Relaxed structures: PdAg3

Films of PdAg3 with (100) faces were cut to different thicknesses. Each has the bulk's composition, and bare surfaces. Indices refer to the conventional cell of the ordered crystal (Pmmn). On the hexagonal axes of the simpler crystal in which Pd and Ag aren't told apart, (100) is of the type {0001}. The in-plane lattice was held at the bulk's, and all atoms relaxed.

PdAg3 (Pmmn), relaxed in r2SCAN+SOC (our DFT code):
{"group": "Pmmn", "origin": 2, "cell": {"a": 4.701, "b": 5.758, "c": 4.908}, "sites": [["Ag", "2b", 0.25, 0.75, 0.1661], ["Ag", "4e", 0.25, 0.5003, 0.6709], ["Pd", "2a", 0.25, 0.25, 0.1714]]}

PdAg3 (Pmmn), relaxed in BLYP (SIESTA):
{"group": "Pmmn", "origin": 2, "cell": {"a": 4.879, "b": 6.0, "c": 5.08}, "sites": [["Ag", "2b", 0.25, 0.75, 0.1663], ["Ag", "4e", 0.25, 0.0001, 0.6731], ["Pd", "2a", 0.25, 0.25, 0.174]]}

The (100) surface of PdAg3 (Pmmn), 4.7 Å film, relaxed in r2SCAN (our DFT code):
8
Lattice="5.7541 0 0 0 4.9129 0 0 0 15.3272" pbc="T T F"
Ag 1.411 1.625 6.445
Ag 4.343 1.625 6.445
Ag 2.877 4.066 6.454
Pd 0 4.071 6.663
Pd 2.877 0.842 8.664
Ag 0 0.847 8.873
Ag 1.466 3.288 8.883
Ag 4.288 3.288 8.883

The (100) surface of PdAg3 (Pmmn), 4.7 Å film, relaxed in PBEsol (our DFT code):
8
Lattice="5.6791 0 0 0 4.8645 0 0 0 15.3272" pbc="T T F"
Ag 1.395 1.615 6.466
Ag 4.284 1.615 6.466
Ag 2.84 4.033 6.467
Pd 0 4.037 6.658
Pd 2.84 0.827 8.669
Ag 0 0.832 8.86
Ag 1.445 3.249 8.862
Ag 4.234 3.249 8.862

The (100) surface of PdAg3 (Pmmn), 4.7 Å film, relaxed in r2SCAN+SOC (our DFT code):
8
Lattice="5.7539 0 0 0 4.911 0 0 0 15.3272" pbc="T T F"
Ag 1.411 1.624 6.446
Ag 4.343 1.624 6.446
Ag 2.877 4.065 6.455
Pd 0 4.069 6.662
Pd 2.877 0.842 8.665
Ag 0 0.846 8.872
Ag 1.466 3.287 8.881
Ag 4.288 3.287 8.881

The (100) surface of PdAg3 (Pmmn), 4.7 Å film, relaxed in BLYP (SIESTA):
8
Lattice="5.9934 0 0 0 5.087 0 0 0 15.3272" pbc="T T F"
Ag 1.461 1.666 6.373
Ag 4.532 1.666 6.373
Ag 2.997 4.192 6.406
Pd 0 4.193 6.678
Pd 2.997 0.894 8.65
Ag 0 0.895 8.922
Ag 1.536 3.421 8.954
Ag 4.458 3.421 8.954

The (100) surface of PdAg3 (Pmmn), 7.0 Å film, relaxed in r2SCAN (our DFT code):
12
Lattice="5.7541 0 0 0 4.9129 0 0 0 17.6543" pbc="T T F"
Ag 1.427 1.624 6.483
Ag 4.327 1.624 6.483
Ag 2.877 4.095 6.482
Pd 0 4.077 6.561
Ag 0 0.818 8.827
Pd 2.877 0.837 8.827
Ag 1.445 3.29 8.827
Ag 4.309 3.29 8.827
Pd 0 4.077 11.093
Ag 1.427 1.624 11.171
Ag 4.327 1.624 11.171
Ag 2.877 4.095 11.172

The (100) surface of PdAg3 (Pmmn), 7.0 Å film, relaxed in PBEsol (our DFT code):
12
Lattice="5.6791 0 0 0 4.8645 0 0 0 17.6543" pbc="T T F"
Ag 1.41 1.609 6.507
Ag 4.269 1.609 6.507
Ag 2.84 4.054 6.506
Pd 0 4.039 6.576
Ag 0 0.809 8.827
Pd 2.84 0.827 8.827
Ag 1.425 3.256 8.827
Ag 4.254 3.256 8.827
Ag 1.41 1.609 11.147
Ag 4.269 1.609 11.147
Pd 0 4.039 11.078
Ag 2.84 4.054 11.148

The (100) surface of PdAg3 (Pmmn), 7.0 Å film, relaxed in r2SCAN+SOC (our DFT code):
12
Lattice="5.7539 0 0 0 4.911 0 0 0 17.6543" pbc="T T F"
Ag 1.427 1.623 6.484
Ag 4.327 1.623 6.484
Ag 2.877 4.093 6.483
Pd 0 4.075 6.561
Ag 0 0.818 8.827
Pd 2.877 0.837 8.827
Ag 1.445 3.289 8.827
Ag 4.309 3.289 8.827
Pd 0 4.075 11.093
Ag 1.427 1.623 11.17
Ag 4.327 1.623 11.17
Ag 2.877 4.093 11.172

The (100) surface of PdAg3 (Pmmn), 7.0 Å film, relaxed in BLYP (SIESTA):
12
Lattice="5.9934 0 0 0 5.087 0 0 0 17.6543" pbc="T T F"
Ag 1.481 1.673 6.397
Ag 4.512 1.673 6.397
Ag 2.997 4.241 6.394
Pd 0 4.211 6.499
Ag 0 0.855 8.827
Pd 2.997 0.882 8.827
Ag 1.509 3.422 8.827
Ag 4.484 3.422 8.827
Pd 0 4.211 11.155
Ag 1.481 1.673 11.258
Ag 4.512 1.673 11.258
Ag 2.997 4.241 11.261

The (100) surface of PdAg3 (Pmmn), 9.3 Å film, relaxed in r2SCAN (our DFT code):
16
Lattice="5.7541 0 0 0 4.9129 0 0 0 19.9815" pbc="T T F"
Ag 1.423 1.635 6.467
Ag 4.331 1.635 6.467
Ag 2.877 4.099 6.474
Pd 0 4.084 6.559
Ag 0 0.82 8.827
Pd 2.877 0.85 8.786
Ag 1.437 3.3 8.829
Ag 4.317 3.3 8.829
Ag 1.44 1.613 11.152
Ag 4.314 1.613 11.152
Pd 0 4.063 11.196
Ag 2.877 4.093 11.154
Pd 2.877 0.829 13.422
Ag 0 0.814 13.508
Ag 1.454 3.278 13.515
Ag 4.3 3.278 13.515

The (100) surface of PdAg3 (Pmmn), 9.3 Å film, relaxed in PBEsol (our DFT code):
16
Lattice="5.6791 0 0 0 4.8645 0 0 0 19.9815" pbc="T T F"
Ag 1.406 1.622 6.503
Ag 4.273 1.622 6.503
Ag 2.84 4.061 6.508
Pd 0 4.048 6.587
Ag 0 0.814 8.838
Pd 2.84 0.84 8.8
Ag 1.418 3.267 8.84
Ag 4.261 3.267 8.84
Ag 1.421 1.597 11.142
Ag 4.258 1.597 11.142
Ag 2.84 4.05 11.143
Pd 0 4.024 11.181
Pd 2.84 0.816 13.395
Ag 0 0.804 13.473
Ag 1.433 3.242 13.478
Ag 4.246 3.242 13.478

The (100) surface of PdAg3 (Pmmn), 9.3 Å film, relaxed in r2SCAN+SOC (our DFT code):
16
Lattice="5.7539 0 0 0 4.911 0 0 0 19.9815" pbc="T T F"
Ag 1.423 1.634 6.468
Ag 4.331 1.634 6.468
Ag 2.877 4.097 6.475
Pd 0 4.082 6.56
Ag 0 0.82 8.828
Pd 2.877 0.85 8.785
Ag 1.437 3.299 8.83
Ag 4.317 3.299 8.83
Ag 1.44 1.612 11.152
Ag 4.314 1.612 11.152
Pd 0 4.061 11.196
Ag 2.877 4.091 11.154
Pd 2.877 0.829 13.421
Ag 0 0.814 13.507
Ag 1.454 3.277 13.513
Ag 4.3 3.277 13.513

The (100) surface of PdAg3 (Pmmn), 9.3 Å film, relaxed in BLYP (SIESTA):
16
Lattice="5.9934 0 0 0 5.087 0 0 0 19.9815" pbc="T T F"
Ag 1.476 1.687 6.336
Ag 4.518 1.687 6.336
Ag 2.997 4.246 6.347
Pd 0 4.219 6.455
Pd 2.997 0.895 8.727
Ag 0 0.852 8.785
Ag 1.499 3.431 8.792
Ag 4.495 3.431 8.792
Ag 1.498 1.656 11.19
Ag 4.495 1.656 11.19
Ag 2.997 4.235 11.197
Pd 0 4.192 11.255
Pd 2.997 0.868 13.527
Ag 0 0.841 13.635
Ag 1.521 3.4 13.645
Ag 4.473 3.4 13.645

The (100) surface of PdAg3 (Pmmn), 11.6 Å film, relaxed in r2SCAN (our DFT code):
20
Lattice="5.7541 0 0 0 4.9129 0 0 0 22.3087" pbc="T T F"
Ag 1.422 1.628 6.451
Ag 4.332 1.628 6.451
Pd 0 4.079 6.543
Ag 2.877 4.093 6.454
Ag 0 0.818 8.817
Pd 2.877 0.842 8.779
Ag 1.442 3.294 8.813
Ag 4.312 3.294 8.813
Ag 1.446 1.61 11.154
Ag 4.308 1.61 11.154
Pd 0 4.06 11.154
Ag 2.877 4.099 11.154
Ag 0 0.818 13.491
Pd 2.877 0.842 13.529
Ag 1.442 3.294 13.495
Ag 4.312 3.294 13.495
Pd 0 4.079 15.766
Ag 1.422 1.628 15.857
Ag 4.332 1.628 15.857
Ag 2.877 4.093 15.855

The (100) surface of PdAg3 (Pmmn), 11.6 Å film, relaxed in PBEsol (our DFT code):
20
Lattice="5.6791 0 0 0 4.8645 0 0 0 22.3087" pbc="T T F"
Ag 1.406 1.615 6.503
Ag 4.273 1.615 6.503
Ag 2.84 4.054 6.504
Pd 0 4.043 6.584
Ag 0 0.809 8.841
Pd 2.84 0.83 8.808
Ag 1.422 3.258 8.836
Ag 4.257 3.258 8.836
Ag 1.426 1.595 11.154
Ag 4.253 1.595 11.154
Pd 0 4.022 11.154
Ag 2.84 4.056 11.154
Ag 0 0.809 13.468
Pd 2.84 0.83 13.501
Ag 1.422 3.258 13.473
Ag 4.257 3.258 13.473
Pd 0 4.043 15.725
Ag 1.406 1.615 15.806
Ag 4.273 1.615 15.806
Ag 2.84 4.054 15.805

The (100) surface of PdAg3 (Pmmn), 11.6 Å film, relaxed in r2SCAN+SOC (our DFT code):
20
Lattice="5.7539 0 0 0 4.911 0 0 0 22.3087" pbc="T T F"
Ag 1.422 1.627 6.454
Ag 4.332 1.627 6.454
Pd 0 4.078 6.544
Ag 2.877 4.091 6.456
Ag 0 0.818 8.818
Pd 2.877 0.842 8.781
Ag 1.442 3.292 8.814
Ag 4.312 3.292 8.814
Ag 1.446 1.608 11.154
Ag 4.308 1.608 11.154
Pd 0 4.058 11.154
Ag 2.877 4.096 11.154
Ag 0 0.818 13.491
Pd 2.877 0.842 13.528
Ag 1.442 3.292 13.495
Ag 4.312 3.292 13.495
Pd 0 4.078 15.764
Ag 1.422 1.627 15.855
Ag 4.332 1.627 15.855
Ag 2.877 4.091 15.853

The (100) surface of PdAg3 (Pmmn), 11.6 Å film, relaxed in BLYP (SIESTA):
20
Lattice="5.9934 0 0 0 5.087 0 0 0 22.3087" pbc="T T F"
Ag 1.474 1.676 6.276
Ag 4.519 1.676 6.276
Ag 2.997 4.236 6.28
Pd 0 4.212 6.397
Ag 0 0.852 8.735
Pd 2.997 0.885 8.676
Ag 1.506 3.422 8.732
Ag 4.488 3.422 8.732
Ag 1.507 1.659 11.154
Ag 4.486 1.659 11.154
Pd 0 4.195 11.154
Ag 2.997 4.249 11.154
Ag 0 0.852 13.573
Pd 2.997 0.885 13.632
Ag 1.506 3.422 13.577
Ag 4.488 3.422 13.577
Pd 0 4.212 15.912
Ag 1.474 1.676 16.033
Ag 4.519 1.676 16.033
Ag 2.997 4.236 16.029
